Computed properties of Ti4In2BO (P-3m1)

This crystal was modelled from Ti4In2CO (P-3m1; itself made from Ti2AlN by substitution) by replacing C by B.

How was it computed?
We optimised the atoms and lattice with plane-wave PBEsol, keeping the symmetry. For comparison we relaxed it with the machine-learned potential MACE-MPA-0 and r2SCAN.

Computing times, on virtual CPUs of a shared Intel Xeon (Granite Rapids) server
Method | k-points | One run
PBEsol | 14×14×3 | 68 s on 1 CPU
r2SCAN | 14×14×3 | 3 min on 1 CPU
MACE-MPA-0 | n/a | under 1 s on 1 CPU
One run is the wall time to compute the 8-atom cell from scratch, at fixed geometry with those k-points, plus any analysis of its bands, orbitals and charges, which differs between methods.

The density of states is a broadened average over interpolated bands, and can be 20% or more from the value at the Fermi level itself.

Where are the atoms?
data_Ti4In2BO
_symmetry_space_group_name_H-M 'P-3m1'
_symmetry_Int_Tables_number 164
_cell_length_a 3.168
_cell_length_b 3.168
_cell_length_c 13.799
_cell_angle_alpha 90
_cell_angle_beta 90
_cell_angle_gamma 120
loop_
_atom_site_label
_atom_site_fract_x
_atom_site_fract_y
_atom_site_fract_z
B1 0 0 0
O1 0 0 0.5
Ti1 0.3333 0.6667 0.0846
Ti2 0.3333 0.6667 0.4264
In1 0.6667 0.3333 0.2571

What does the calculation predict?
Formation energy (eV/atom): PBEsol gives −0.932, MACE-MPA-0 gives −0.888, r2SCAN gives −0.959
Volume per atom (Å³): PBEsol gives 14.99, MACE-MPA-0 gives 15.25, r2SCAN gives 15.35
Bulk modulus (GPa): MACE-MPA-0 gives 127
Density of states at E_F (states/eV per atom): PBEsol gives 0.57, r2SCAN gives 0.55

It has no band gap in PBEsol, and the states at the Fermi level are mainly Ti d.

What is known of its stability?
At 0 K, MACE-MPA-0 finds no imaginary vibration in a supercell of 32 atoms.